Relaxed structures: GaAl2P3

Biaxial strain was applied to GaAl2P3 in the (0001) plane. Positive strain is tensile. Indices refer to the conventional cell of the ordered crystal (P3m1). On the cubic axes of the simpler crystal in which Al and Ga aren't told apart, (0001) is of the type {111}. The atoms and the rest of the lattice relaxed, so that the only stress is the imposed one.

GaAl2P3 (P3m1), -1.2% biaxial strain in the (0001) plane, relaxed in r2SCAN (VASP):
{"group": "P3m1", "cell": {"a": 3.818, "c": 9.52}, "sites": [["Al", "1b", "1/3", "2/3", 0.9997], ["Al", "1c", "2/3", "1/3", 0.6656], ["Ga", "1a", 0, 0, 0.3323], ["P", "1a", 0, 0, 0.0842], ["P", "1b", "1/3", "2/3", 0.7508], ["P", "1c", "2/3", "1/3", 0.4173]]}

GaAl2P3 (P3m1), -1.2% biaxial strain in the (0001) plane, relaxed in PBEsol (VASP):
{"group": "P3m1", "cell": {"a": 3.815, "c": 9.516}, "sites": [["Al", "1b", "1/3", "2/3", 0.9997], ["Al", "1c", "2/3", "1/3", 0.6652], ["Ga", "1a", 0, 0, 0.3324], ["P", "1a", 0, 0, 0.0849], ["P", "1b", "1/3", "2/3", 0.7509], ["P", "1c", "2/3", "1/3", 0.4168]]}

GaAl2P3 (P3m1), -2.4% biaxial strain in the (0001) plane, relaxed in r2SCAN (VASP):
{"group": "P3m1", "cell": {"a": 3.772, "c": 9.579}, "sites": [["Al", "1b", "1/3", "2/3", 0.9989], ["Al", "1c", "2/3", "1/3", 0.6646], ["Ga", "1a", 0, 0, 0.3313], ["P", "1a", 0, 0, 0.0853], ["P", "1b", "1/3", "2/3", 0.7518], ["P", "1c", "2/3", "1/3", 0.418]]}

GaAl2P3 (P3m1), -2.4% biaxial strain in the (0001) plane, relaxed in PBEsol (VASP):
{"group": "P3m1", "cell": {"a": 3.769, "c": 9.58}, "sites": [["Al", "1b", "1/3", "2/3", 0.9988], ["Al", "1c", "2/3", "1/3", 0.6641], ["Ga", "1a", 0, 0, 0.3314], ["P", "1a", 0, 0, 0.0861], ["P", "1b", "1/3", "2/3", 0.7519], ["P", "1c", "2/3", "1/3", 0.4176]]}

GaAl2P3 (P3m1), -3.6% biaxial strain in the (0001) plane, relaxed in r2SCAN (VASP):
{"group": "P3m1", "cell": {"a": 3.726, "c": 9.638}, "sites": [["Al", "1b", "1/3", "2/3", 0.998], ["Al", "1c", "2/3", "1/3", 0.6636], ["Ga", "1a", 0, 0, 0.3304], ["P", "1a", 0, 0, 0.0864], ["P", "1b", "1/3", "2/3", 0.7528], ["P", "1c", "2/3", "1/3", 0.4188]]}

GaAl2P3 (P3m1), -3.6% biaxial strain in the (0001) plane, relaxed in PBEsol (VASP):
{"group": "P3m1", "cell": {"a": 3.722, "c": 9.646}, "sites": [["Al", "1b", "1/3", "2/3", 0.9979], ["Al", "1c", "2/3", "1/3", 0.663], ["Ga", "1a", 0, 0, 0.3304], ["P", "1a", 0, 0, 0.0873], ["P", "1b", "1/3", "2/3", 0.7531], ["P", "1c", "2/3", "1/3", 0.4184]]}

GaAl2P3 (P3m1), -3.6% biaxial strain in the (0001) plane, other dimensions held, relaxed in r2SCAN (VASP):
{"group": "P3m1", "cell": {"a": 3.726, "c": 9.462}, "sites": [["Al", "1b", "1/3", "2/3", 0.9986], ["Al", "1c", "2/3", "1/3", 0.6644], ["Ga", "1a", 0, 0, 0.3313], ["P", "1a", 0, 0, 0.0856], ["P", "1b", "1/3", "2/3", 0.752], ["P", "1c", "2/3", "1/3", 0.4181]]}

GaAl2P3 (P3m1), -3.6% biaxial strain in the (0001) plane, other dimensions held, relaxed in PBEsol (VASP):
{"group": "P3m1", "cell": {"a": 3.722, "c": 9.455}, "sites": [["Al", "1b", "1/3", "2/3", 0.9987], ["Al", "1c", "2/3", "1/3", 0.6639], ["Ga", "1a", 0, 0, 0.3314], ["P", "1a", 0, 0, 0.0864], ["P", "1b", "1/3", "2/3", 0.7521], ["P", "1c", "2/3", "1/3", 0.4176]]}
